Relaxed structures: SrMg2Sb2

In SrMg2Sb2, every Sb atom was replaced by As or Bi. Each began in the structure of SrMg2Sb2, and the atoms and the lattice relaxed within its symmetry.

SrMg2Sb2 (P-3m1), relaxed in PBE (SIESTA):
{"group": "P-3m1", "cell": {"a": 4.769, "c": 7.879}, "sites": [["Mg", "2d", "1/3", "2/3", 0.6272], ["Sb", "2d", "1/3", "2/3", 0.2545], ["Sr", "1a", 0, 0, 0]]}

SrMg2As2 (P-3m1), relaxed in PBE (SIESTA):
{"group": "P-3m1", "cell": {"a": 4.469, "c": 7.457}, "sites": [["As", "2d", "1/3", "2/3", 0.2592], ["Mg", "2d", "1/3", "2/3", 0.6286], ["Sr", "1a", 0, 0, 0]]}

SrMg2Bi2 (P-3m1), relaxed in PBEsol (VASP):
{"group": "P-3m1", "cell": {"a": 4.793, "c": 7.886}, "sites": [["Bi", "2d", "1/3", "2/3", 0.2506], ["Mg", "2d", "1/3", "2/3", 0.6263], ["Sr", "1a", 0, 0, 0]]}

SrMg2Bi2 (P-3m1), relaxed in PBE (SIESTA):
{"group": "P-3m1", "cell": {"a": 4.872, "c": 8.017}, "sites": [["Bi", "2d", "1/3", "2/3", 0.2504], ["Mg", "2d", "1/3", "2/3", 0.6254], ["Sr", "1a", 0, 0, 0]]}

SrMg2As2 (P-3m1), held on the lattice of SrMg2Sb2, relaxed in PBEsol (VASP):
{"group": "P-3m1", "cell": {"a": 4.702, "c": 7.758}, "sites": [["As", "2d", "1/3", "2/3", 0.2668], ["Mg", "2d", "1/3", "2/3", 0.6267], ["Sr", "1a", 0, 0, 0]]}

SrMg2As2 (P-3m1), held on the lattice of SrMg2Sb2, relaxed in PBE (SIESTA):
{"group": "P-3m1", "cell": {"a": 4.769, "c": 7.88}, "sites": [["As", "2d", "1/3", "2/3", 0.2659], ["Mg", "2d", "1/3", "2/3", 0.6255], ["Sr", "1a", 0, 0, 0]]}
